Relaxed structures: InC

Films of InC with (0001) faces were cut to different thicknesses. Each has the bulk's composition, and bare surfaces. The in-plane lattice was held at the bulk's, and all atoms relaxed.

InC (P63/mmc), relaxed in WC (Quantum ESPRESSO):
{"group": "P6_3/mmc", "cell": {"a": 3.838, "c": 5.01}, "sites": [["C", "2c", "1/3", "2/3", 0.25], ["In", "2d", "1/3", "2/3", 0.75]]}

The (0001) surface of InC (P63/mmc), 5.0 Å film, relaxed in PBEsol (GPAW):
4
Lattice="3.8324 0 0 -1.9162 3.319 0 0 0 15.4921" pbc="T T F"
In 1.916 1.106 6.52
C 0 2.213 6.473
C 1.916 1.106 9.019
In 0 2.213 8.972

The (0001) surface of InC (P63/mmc), 5.0 Å film, relaxed in WC (Quantum ESPRESSO):
4
Lattice="3.8385 0 0 -1.9192 3.3242 0 0 0 15.4921" pbc="T T F"
In 1.919 1.108 6.516
C 0 2.216 6.47
C 1.919 1.108 9.022
In 0 2.216 8.976

The (0001) surface of InC (P63/mmc), 7.5 Å film, relaxed in PBEsol (GPAW):
6
Lattice="3.8324 0 0 -1.9162 3.319 0 0 0 17.9842" pbc="T T F"
In 1.916 1.106 6.507
C 0 2.213 6.515
C 1.916 1.106 8.992
In 0 2.213 8.992
In 1.916 1.106 11.477
C 0 2.213 11.469

The (0001) surface of InC (P63/mmc), 7.5 Å film, relaxed in WC (Quantum ESPRESSO):
6
Lattice="3.8385 0 0 -1.9192 3.3242 0 0 0 17.9842" pbc="T T F"
In 1.919 1.108 6.497
C 0 2.216 6.508
C 1.919 1.108 8.992
In 0 2.216 8.992
In 1.919 1.108 11.487
C 0 2.216 11.476

The (0001) surface of InC (P63/mmc), 10.0 Å film, relaxed in PBEsol (GPAW):
8
Lattice="3.8324 0 0 -1.9162 3.319 0 0 0 20.4762" pbc="T T F"
In 1.916 1.106 6.466
C 0 2.213 6.559
In 0 2.213 8.924
C 1.916 1.106 9.127
C 0 2.213 11.349
In 1.916 1.106 11.553
C 1.916 1.106 13.917
In 0 2.213 14.01

The (0001) surface of InC (P63/mmc), 10.0 Å film, relaxed in WC (Quantum ESPRESSO):
8
Lattice="3.8385 0 0 -1.9192 3.3242 0 0 0 20.4762" pbc="T T F"
In 1.919 1.108 6.456
C 0 2.216 6.552
In 0 2.216 8.921
C 1.919 1.108 9.126
C 0 2.216 11.351
In 1.919 1.108 11.556
C 1.919 1.108 13.925
In 0 2.216 14.02

The (0001) surface of InC (P63/mmc), 12.5 Å film, relaxed in PBEsol (GPAW):
10
Lattice="3.8324 0 0 -1.9162 3.319 0 0 0 22.9683" pbc="T T F"
In 1.916 1.106 6.401
C 0 2.213 6.525
In 0 2.213 8.862
C 1.916 1.106 9.172
In 1.916 1.106 11.484
C 0 2.213 11.484
C 1.916 1.106 13.796
In 0 2.213 14.106
C 0 2.213 16.444
In 1.916 1.106 16.568

The (0001) surface of InC (P63/mmc), 12.5 Å film, relaxed in WC (Quantum ESPRESSO):
10
Lattice="3.8385 0 0 -1.9192 3.3242 0 0 0 22.9683" pbc="T T F"
In 1.919 1.108 6.386
C 0 2.216 6.513
In 0 2.216 8.856
C 1.919 1.108 9.168
In 1.919 1.108 11.484
C 0 2.216 11.484
C 1.919 1.108 13.801
In 0 2.216 14.112
C 0 2.216 16.455
In 1.919 1.108 16.582
